Relaxed structures: TiNbRh6In4

The Nb and Ti atoms of TiNbRh6In4 were arranged in different patterns on the sites that they share. All patterns used one cell of 24 atoms with 4 of these sites, and the atoms and the lattice relaxed.

TiNbRh6In4 (Fmmm), relaxed in r2SCAN:
{"group": "Fmmm", "cell": {"a": 6.235, "b": 6.242, "c": 20.091}, "sites": [["In", "8i", 0, 0, 0.1657], ["In", "8i", 0, 0, 0.3351], ["Nb", "4a", 0, 0, 0], ["Rh", "8f", 0.25, 0.25, 0.25], ["Rh", "16j", 0.25, 0.25, 0.0736], ["Ti", "4b", 0, 0, 0.5]]}

TiNbRh6In4 (started in Fmmm), relaxed in PBEsol (doubtful: it relaxed to a cell whose proportions differ from the given one's by over 8%):
{"group": "I4/mmm", "cell": {"a": 4.315, "c": 20.547}, "sites": [["In", "4e", 0, 0, 0.1659], ["In", "4e", 0, 0, 0.3349], ["Nb", "2a", 0, 0, 0], ["Rh", "4d", 0, 0.5, 0.25], ["Rh", "8g", 0, 0.5, 0.0757], ["Ti", "2b", 0, 0, 0.5]]}

TiNbRh6In4 (Pmmm), relaxed in r2SCAN:
{"group": "Pmmm", "cell": {"a": 3.077, "b": 6.29, "c": 10.074}, "sites": [["In", "2q", 0, 0, 0.3288], ["In", "2r", 0, 0.5, 0.3325], ["Nb", "1a", 0, 0, 0], ["Rh", "2p", 0.5, 0.2469, 0.5], ["Rh", "4v", 0.5, 0.2565, 0.1482], ["Ti", "1e", 0, 0.5, 0]]}

TiNbRh6In4 (Pmmm), relaxed in PBEsol (doubtful: it relaxed to a cell whose proportions differ from the given one's by over 8%):
{"group": "Pmmm", "cell": {"a": 3.042, "b": 6.216, "c": 10.126}, "sites": [["In", "2q", 0, 0, 0.328], ["In", "2r", 0, 0.5, 0.3329], ["Nb", "1a", 0, 0, 0], ["Rh", "2p", 0.5, 0.2461, 0.5], ["Rh", "4v", 0.5, 0.2577, 0.1497], ["Ti", "1e", 0, 0.5, 0]]}
